Crystal record: W10GeSi5 (Fmm2)

The starting structure is that of W5Si3 (I4/mcm), with 1/6 of the Si replaced by Ge in one ordered arrangement.

PBEsol: plane-wave DFT (VASP), gave the structure
PET-MAD-S 1.6: machine-learned potential, relaxed for itself

Computing times, on virtual CPUs of a shared server
Method | k-points | One run
PBEsol (VASP) | 7×7×7 | 3.1 min on 8 CPUs
r2SCAN+rVV10 (VASP) | 7×7×7 | 7.4 min on 8 CPUs
PET-MAD-S 1.6 | n/a | under 1 s on 1 CPU
One run is the wall time to compute the 16-atom cell from scratch, at fixed geometry with those k-points, plus any analysis of its bands, orbitals and charges, which differs between methods.

The density of states is a broadened average over interpolated bands, and can be 20% or more from the value at the Fermi level itself. The k-mesh alone can make changes of about 3% in the density of states, so its trend here is hardly resolved.

The crystal is orthorhombic (Fmm2). Its primitive cell in POSCAR format:
W10GeSi5
1.0
0 -4.9393 0
0 2.4696 6.8265
-6.7988 2.4696 0
Si Ge W
5 1 10
Direct
0.2498 0.4995 0.5
0.7498 0.4995 0.5
0.3328 0.0009 0.6646
0.6681 0.0009 0.3354
0.8312 0.6623 0
0.1693 0.3386 0
0.5741 0.3507 0.7975
0.4287 0.6538 0.2036
0.7486 0.9969 0
0.2483 0.9969 0
0.2764 0.1979 0.355
0.7236 0.7998 0.6475
0.0761 0.7998 0.3525
0.7766 0.3507 0.2025
0.2251 0.6538 0.7964
0.9215 0.1979 0.645

Property | PBEsol | PET-MAD-S 1.6
Formation energy (eV/atom) | −0.170 | −0.100
Volume per atom (Å³) | 14.33 | 14.38
Bulk modulus (GPa) | n/a | 250
Density of states within 0.4 eV of E_F (states/eV per atom) | 0.56 | n/a

It has no band gap in PBEsol, and the states at the Fermi level are mainly W d.

At 0 K, PET-MAD-S 1.6 finds no imaginary vibration in a supercell of 32 atoms.